Relaxed structures: Ti2GaC

One point defect at a time was put into Ti2GaC: Ga vacancy; C-on-Ga antisite; C interstitial. The perfect cell has 64 atoms. Its lattice was held, and the atoms relaxed.

A neutral Ga vacancy in Ti2GaC (R-3m), 64-atom cell, relaxed in r2SCAN:
{"group": "R-3m", "cell": {"a": 12.27, "c": 20.013}, "sites": [["C", "3b", 0, 0, 0.5], ["C", "9d", 0, 0.5, 0.5], ["C", "18g", 0, 0.25, 0.5], ["C", "18h", 0.0834, 0.1668, 0.1643], ["Ga", "9e", 0, 0.5, 0], ["Ga", "18f", 0, 0.2504, 0], ["Ga", "18h", 0.0815, 0.1631, 0.6678], ["Ti", "6c", 0, 0, 0.2204], ["Ti", "18h", 0.0003, 0.5002, 0.2249], ["Ti", "18h", 0.0835, 0.1669, 0.4429], ["Ti", "18h", 0.0857, 0.1713, 0.8919], ["Ti", "36i", 0.0014, 0.2496, 0.2232]]}

A neutral Ga vacancy in Ti2GaC (R-3m), 64-atom cell, relaxed in PBEsol:
{"group": "R-3m", "cell": {"a": 12.177, "c": 19.91}, "sites": [["C", "3b", 0, 0, 0.5], ["C", "9d", 0, 0.5, 0.5], ["C", "18g", 0, 0.25, 0.5], ["C", "18h", 0.0833, 0.1667, 0.1642], ["Ga", "9e", 0, 0.5, 0], ["Ga", "18f", 0, 0.2511, 0], ["Ga", "18h", 0.0818, 0.1637, 0.6678], ["Ti", "6c", 0, 0, 0.2205], ["Ti", "18h", 0.0006, 0.5003, 0.2248], ["Ti", "18h", 0.0834, 0.1668, 0.4429], ["Ti", "18h", 0.0854, 0.1707, 0.8921], ["Ti", "36i", 0.0013, 0.2495, 0.2231]]}

A neutral Ga vacancy in Ti2GaC (R-3m), 64-atom cell, relaxed in r2SCAN+SOC:
{"group": "R-3m", "cell": {"a": 12.27, "c": 20.01}, "sites": [["C", "3b", 0, 0, 0.5], ["C", "9d", 0, 0.5, 0.5], ["C", "18g", 0, 0.25, 0.5], ["C", "18h", 0.0834, 0.1668, 0.1643], ["Ga", "9e", 0, 0.5, 0], ["Ga", "18f", 0, 0.2503, 0], ["Ga", "18h", 0.0815, 0.163, 0.6678], ["Ti", "6c", 0, 0, 0.2204], ["Ti", "18h", 0.0003, 0.5002, 0.2249], ["Ti", "18h", 0.0835, 0.1669, 0.4429], ["Ti", "18h", 0.0857, 0.1713, 0.8919], ["Ti", "36i", 0.0014, 0.2496, 0.2232]]}

A neutral C-on-Ga antisite in Ti2GaC (R-3m), 64-atom cell, relaxed in r2SCAN:
{"group": "R-3m", "cell": {"a": 12.27, "c": 20.013}, "sites": [["C", "3a", 0, 0, 0], ["C", "3b", 0, 0, 0.5], ["C", "9d", 0, 0.5, 0.5], ["C", "18g", 0, 0.2505, 0.5], ["C", "18h", 0.0826, 0.1652, 0.1552], ["Ga", "9e", 0, 0.5, 0], ["Ga", "18f", 0, 0.2777, 0], ["Ga", "18h", 0.0785, 0.157, 0.6712], ["Ti", "6c", 0, 0, 0.2121], ["Ti", "18h", 0.0047, 0.5024, 0.2271], ["Ti", "18h", 0.0815, 0.1629, 0.9071], ["Ti", "18h", 0.0838, 0.1676, 0.4428], ["Ti", "36i", 0.001, 0.2449, 0.219]]}

A neutral C-on-Ga antisite in Ti2GaC (R-3m), 64-atom cell, relaxed in PBEsol:
{"group": "R-3m", "cell": {"a": 12.177, "c": 19.91}, "sites": [["C", "3a", 0, 0, 0], ["C", "3b", 0, 0, 0.5], ["C", "9d", 0, 0.5, 0.5], ["C", "18g", 0, 0.2503, 0.5], ["C", "18h", 0.0827, 0.1655, 0.1575], ["Ga", "9e", 0, 0.5, 0], ["Ga", "18f", 0, 0.2715, 0], ["Ga", "18h", 0.0793, 0.1586, 0.6703], ["Ti", "6c", 0, 0, 0.2145], ["Ti", "18h", 0.0043, 0.5021, 0.2264], ["Ti", "18h", 0.0818, 0.1637, 0.9034], ["Ti", "18h", 0.0837, 0.1674, 0.4428], ["Ti", "36i", 0.0009, 0.2459, 0.22]]}

A neutral C-on-Ga antisite in Ti2GaC (R-3m), 64-atom cell, relaxed in r2SCAN+SOC:
{"group": "R-3m", "cell": {"a": 12.27, "c": 20.01}, "sites": [["C", "3a", 0, 0, 0], ["C", "3b", 0, 0, 0.5], ["C", "9d", 0, 0.5, 0.5], ["C", "18g", 0, 0.2505, 0.5], ["C", "18h", 0.0826, 0.1652, 0.1551], ["Ga", "9e", 0, 0.5, 0], ["Ga", "18f", 0, 0.2779, 0], ["Ga", "18h", 0.0785, 0.1569, 0.6712], ["Ti", "6c", 0, 0, 0.2121], ["Ti", "18h", 0.0048, 0.5024, 0.2271], ["Ti", "18h", 0.0814, 0.1629, 0.9072], ["Ti", "18h", 0.0838, 0.1676, 0.4428], ["Ti", "36i", 0.001, 0.2448, 0.219]]}

A neutral C interstitial in Ti2GaC (R-3m), 64-atom cell, relaxed in r2SCAN:
{"group": "R3m", "cell": {"a": 12.27, "c": 20.013}, "sites": [["C", "3a", 0, 0, 0.2459], ["C", "3a", 0, 0, 0.3832], ["C", "9b", 0.0836, 0.1672, 0.9172], ["C", "9b", 0.1661, 0.083, 0.58], ["C", "9b", 0.167, 0.3339, 0.5826], ["C", "18c", 0.0006, 0.25, 0.2507], ["Ga", "3a", 0, 0, 0.7481], ["Ga", "9b", 0.0041, 0.502, 0.7501], ["Ga", "9b", 0.0918, 0.1837, 0.4181], ["Ga", "9b", 0.167, 0.0835, 0.0835], ["Ga", "18c", 0.0055, 0.2472, 0.7495], ["Ti", "3a", 0, 0, 0.5176], ["Ti", "3a", 0, 0, 0.974], ["Ti", "9b", 0.0826, 0.1652, 0.6377], ["Ti", "9b", 0.0833, 0.1666, 0.1933], ["Ti", "9b", 0.1616, 0.0808, 0.3097], ["Ti", "9b", 0.1658, 0.0829, 0.8594], ["Ti", "9b", 0.1676, 0.3351, 0.8606], ["Ti", "9b", 0.1686, 0.3372, 0.3064], ["Ti", "18c", 0.0005, 0.2524, 0.5253], ["Ti", "18c", 0.0832, 0.4162, 0.6407]]}

A neutral C interstitial in Ti2GaC (R-3m), 64-atom cell, relaxed in PBEsol:
{"group": "R3m", "cell": {"a": 12.177, "c": 19.91}, "sites": [["C", "3a", 0, 0, 0.2456], ["C", "3a", 0, 0, 0.3809], ["C", "9b", 0.0836, 0.1672, 0.917], ["C", "9b", 0.1659, 0.083, 0.5805], ["C", "9b", 0.167, 0.334, 0.5828], ["C", "18c", 0.0007, 0.25, 0.2507], ["Ga", "3a", 0, 0, 0.7484], ["Ga", "9b", 0.0032, 0.5016, 0.75], ["Ga", "9b", 0.0913, 0.1826, 0.4187], ["Ga", "9b", 0.1667, 0.0833, 0.0833], ["Ga", "18c", 0.0049, 0.2476, 0.7495], ["Ti", "3a", 0, 0, 0.5193], ["Ti", "3a", 0, 0, 0.9737], ["Ti", "9b", 0.0828, 0.1656, 0.6382], ["Ti", "9b", 0.0835, 0.1669, 0.1931], ["Ti", "9b", 0.162, 0.081, 0.3091], ["Ti", "9b", 0.1659, 0.0829, 0.8594], ["Ti", "9b", 0.1675, 0.335, 0.8604], ["Ti", "9b", 0.1686, 0.3372, 0.3064], ["Ti", "18c", 0.0005, 0.2523, 0.5255], ["Ti", "18c", 0.0833, 0.4164, 0.6405]]}

A neutral C interstitial in Ti2GaC (R-3m), 64-atom cell, relaxed in r2SCAN+SOC:
{"group": "R3m", "cell": {"a": 12.27, "c": 20.01}, "sites": [["C", "3a", 0, 0, 0.246], ["C", "3a", 0, 0, 0.3833], ["C", "9b", 0.0836, 0.1672, 0.9172], ["C", "9b", 0.1661, 0.083, 0.58], ["C", "9b", 0.167, 0.3339, 0.5826], ["C", "18c", 0.0006, 0.25, 0.2507], ["Ga", "3a", 0, 0, 0.7481], ["Ga", "9b", 0.0041, 0.5021, 0.7501], ["Ga", "9b", 0.0919, 0.1837, 0.4181], ["Ga", "9b", 0.167, 0.0835, 0.0836], ["Ga", "18c", 0.0055, 0.2472, 0.7495], ["Ti", "3a", 0, 0, 0.5175], ["Ti", "3a", 0, 0, 0.974], ["Ti", "9b", 0.0826, 0.1652, 0.6377], ["Ti", "9b", 0.0833, 0.1666, 0.1933], ["Ti", "9b", 0.1616, 0.0808, 0.3097], ["Ti", "9b", 0.1658, 0.0829, 0.8594], ["Ti", "9b", 0.1676, 0.3351, 0.8606], ["Ti", "9b", 0.1686, 0.3372, 0.3064], ["Ti", "18c", 0.0005, 0.2524, 0.5253], ["Ti", "18c", 0.0832, 0.4162, 0.6407]]}
